Crystal record: V2WCN2 (Amm2)

V2WCN2 was built from Nb2WCN2 (Amm2; itself made from NbN by substitution) by replacing Nb by V.

How was it computed?
The geometry is from PBEsol (VASP, 520 eV cutoff) under symmetry constraints. Values from the machine-learned potential PET-OMat-S follow a separate relaxation.

Computing times, on virtual CPUs of a shared Intel Xeon (Granite Rapids) server
Method | k-points | One run
PBEsol (VASP) | 13×12×12 | not given
r2SCAN+rVV10 (our DFT code) | 13×12×12 | 2.4 min on 1 CPU
PET-OMat-S | n/a | under 1 s on 1 CPU
One run is the wall time to compute the 6-atom cell from scratch, at fixed geometry with those k-points, plus any analysis of its bands, orbitals and charges, which differs between methods.

The density of states is a broadened average over interpolated bands, and can be 20% or more from the value at the Fermi level itself. The formation energy's elemental references include diamond-cubic C.

Where are the atoms?
The crystal is orthorhombic (Amm2). Its primitive cell in POSCAR format:
V2WCN2
1.0
2.7171 0 0
0 2.8016 0
0 -1.4008 7.1935
C N V W
1 2 2 1
Direct
0 0.5546 0.1092
0 0.8916 0.7833
0 0.22 0.44
0.5 0.4462 0.8924
0.5 0.1083 0.2167
0.5 0.7792 0.5585

What does the calculation predict?
Property | PBEsol | PET-OMat-S
Formation energy (eV/atom) | −0.796 | −0.678
Volume per atom (Å³) | 9.13 | 9.40
Bulk modulus (GPa) | n/a | 336
Density of states at E_F (states/eV per atom) | 0.15 | n/a

It has no band gap in PBEsol, and the states at the Fermi level are mainly V d.

What is known of its stability?
At 0 K, PET-OMat-S finds no imaginary vibration in a supercell of 48 atoms.